Relaxed structures: Hf2SiO

Biaxial strain was applied to Hf2SiO in the (0001) plane. Positive strain is tensile. Indices refer to the conventional cell of the ordered crystal (P63/mmc). The atoms and the rest of the lattice relaxed, so that the only stress is the imposed one.

Hf2SiO (P63/mmc), relaxed in SG4 (VASP):
{"group": "P6_3/mmc", "cell": {"a": 3.024, "c": 14.355}, "sites": [["Hf", "4f", "1/3", "2/3", 0.6021], ["O", "2a", 0, 0, 0], ["Si", "2c", "1/3", "2/3", 0.25]]}

Hf2SiO (P63/mmc), relaxed in r2SCAN+SOC (our DFT code):
{"group": "P6_3/mmc", "cell": {"a": 3.028, "c": 14.579}, "sites": [["Hf", "4f", "1/3", "2/3", 0.6035], ["O", "2a", 0, 0, 0], ["Si", "2c", "1/3", "2/3", 0.25]]}

Hf2SiO (P63/mmc), +0.5% biaxial strain in the (0001) plane, relaxed in r2SCAN (our DFT code):
{"group": "P6_3/mmc", "cell": {"a": 3.044, "c": 14.526}, "sites": [["Hf", "4f", "1/3", "2/3", 0.6034], ["O", "2a", 0, 0, 0], ["Si", "2c", "1/3", "2/3", 0.25]]}

Hf2SiO (P63/mmc), +0.5% biaxial strain in the (0001) plane, relaxed in PBEsol (our DFT code):
{"group": "P6_3/mmc", "cell": {"a": 3.04, "c": 14.341}, "sites": [["Hf", "4f", "1/3", "2/3", 0.6025], ["O", "2a", 0, 0, 0], ["Si", "2c", "1/3", "2/3", 0.25]]}

Hf2SiO (P63/mmc), +0.5% biaxial strain in the (0001) plane, relaxed in r2SCAN+SOC (our DFT code):
{"group": "P6_3/mmc", "cell": {"a": 3.043, "c": 14.512}, "sites": [["Hf", "4f", "1/3", "2/3", 0.6034], ["O", "2a", 0, 0, 0], ["Si", "2c", "1/3", "2/3", 0.25]]}

Hf2SiO (P63/mmc), +0.5% biaxial strain in the (0001) plane, relaxed in HSE06 (our DFT code):
{"group": "P6_3/mmc", "cell": {"a": 3.053, "c": 14.465}, "sites": [["Hf", "4f", "1/3", "2/3", 0.6028], ["O", "2a", 0, 0, 0], ["Si", "2c", "1/3", "2/3", 0.25]]}

Hf2SiO (P63/mmc), +1% biaxial strain in the (0001) plane, relaxed in r2SCAN (our DFT code):
{"group": "P6_3/mmc", "cell": {"a": 3.059, "c": 14.456}, "sites": [["Hf", "4f", "1/3", "2/3", 0.6033], ["O", "2a", 0, 0, 0], ["Si", "2c", "1/3", "2/3", 0.25]]}

Hf2SiO (P63/mmc), +1% biaxial strain in the (0001) plane, relaxed in PBEsol (our DFT code):
{"group": "P6_3/mmc", "cell": {"a": 3.055, "c": 14.258}, "sites": [["Hf", "4f", "1/3", "2/3", 0.6023], ["O", "2a", 0, 0, 0], ["Si", "2c", "1/3", "2/3", 0.25]]}

Hf2SiO (P63/mmc), +1% biaxial strain in the (0001) plane, relaxed in r2SCAN+SOC (our DFT code):
{"group": "P6_3/mmc", "cell": {"a": 3.058, "c": 14.441}, "sites": [["Hf", "4f", "1/3", "2/3", 0.6033], ["O", "2a", 0, 0, 0], ["Si", "2c", "1/3", "2/3", 0.25]]}

Hf2SiO (P63/mmc), +1% biaxial strain in the (0001) plane, relaxed in HSE06 (our DFT code):
{"group": "P6_3/mmc", "cell": {"a": 3.068, "c": 14.396}, "sites": [["Hf", "4f", "1/3", "2/3", 0.6027], ["O", "2a", 0, 0, 0], ["Si", "2c", "1/3", "2/3", 0.25]]}

Hf2SiO (P63/mmc), +1.5% biaxial strain in the (0001) plane, relaxed in r2SCAN (our DFT code):
{"group": "P6_3/mmc", "cell": {"a": 3.074, "c": 14.379}, "sites": [["Hf", "4f", "1/3", "2/3", 0.6032], ["O", "2a", 0, 0, 0], ["Si", "2c", "1/3", "2/3", 0.25]]}

Hf2SiO (P63/mmc), +1.5% biaxial strain in the (0001) plane, relaxed in PBEsol (our DFT code):
{"group": "P6_3/mmc", "cell": {"a": 3.07, "c": 14.171}, "sites": [["Hf", "4f", "1/3", "2/3", 0.6022], ["O", "2a", 0, 0, 0], ["Si", "2c", "1/3", "2/3", 0.25]]}

Hf2SiO (P63/mmc), +1.5% biaxial strain in the (0001) plane, relaxed in SG4 (VASP):
{"group": "P6_3/mmc", "cell": {"a": 3.07, "c": 14.102}, "sites": [["Hf", "4f", "1/3", "2/3", 0.6016], ["O", "2a", 0, 0, 0], ["Si", "2c", "1/3", "2/3", 0.25]]}

Hf2SiO (P63/mmc), +1.5% biaxial strain in the (0001) plane, relaxed in r2SCAN+SOC (our DFT code):
{"group": "P6_3/mmc", "cell": {"a": 3.073, "c": 14.362}, "sites": [["Hf", "4f", "1/3", "2/3", 0.6032], ["O", "2a", 0, 0, 0], ["Si", "2c", "1/3", "2/3", 0.25]]}

Hf2SiO (P63/mmc), +1.5% biaxial strain in the (0001) plane, relaxed in HSE06 (our DFT code):
{"group": "P6_3/mmc", "cell": {"a": 3.083, "c": 14.314}, "sites": [["Hf", "4f", "1/3", "2/3", 0.6026], ["O", "2a", 0, 0, 0], ["Si", "2c", "1/3", "2/3", 0.25]]}

Hf2SiO (P63/mmc), +1.5% biaxial strain in the (0001) plane, other dimensions held, relaxed in r2SCAN (our DFT code):
{"group": "P6_3/mmc", "cell": {"a": 3.074, "c": 14.595}, "sites": [["Hf", "4f", "1/3", "2/3", 0.6032], ["O", "2a", 0, 0, 0], ["Si", "2c", "1/3", "2/3", 0.25]]}

Hf2SiO (P63/mmc), +1.5% biaxial strain in the (0001) plane, other dimensions held, relaxed in PBEsol (our DFT code):
{"group": "P6_3/mmc", "cell": {"a": 3.07, "c": 14.417}, "sites": [["Hf", "4f", "1/3", "2/3", 0.6023], ["O", "2a", 0, 0, 0], ["Si", "2c", "1/3", "2/3", 0.25]]}

Hf2SiO (P63/mmc), +1.5% biaxial strain in the (0001) plane, other dimensions held, relaxed in r2SCAN+SOC (our DFT code):
{"group": "P6_3/mmc", "cell": {"a": 3.073, "c": 14.581}, "sites": [["Hf", "4f", "1/3", "2/3", 0.6032], ["O", "2a", 0, 0, 0], ["Si", "2c", "1/3", "2/3", 0.25]]}

Hf2SiO (P63/mmc), +1.5% biaxial strain in the (0001) plane, other dimensions held, relaxed in HSE06 (our DFT code):
{"group": "P6_3/mmc", "cell": {"a": 3.083, "c": 14.533}, "sites": [["Hf", "4f", "1/3", "2/3", 0.6027], ["O", "2a", 0, 0, 0], ["Si", "2c", "1/3", "2/3", 0.25]]}
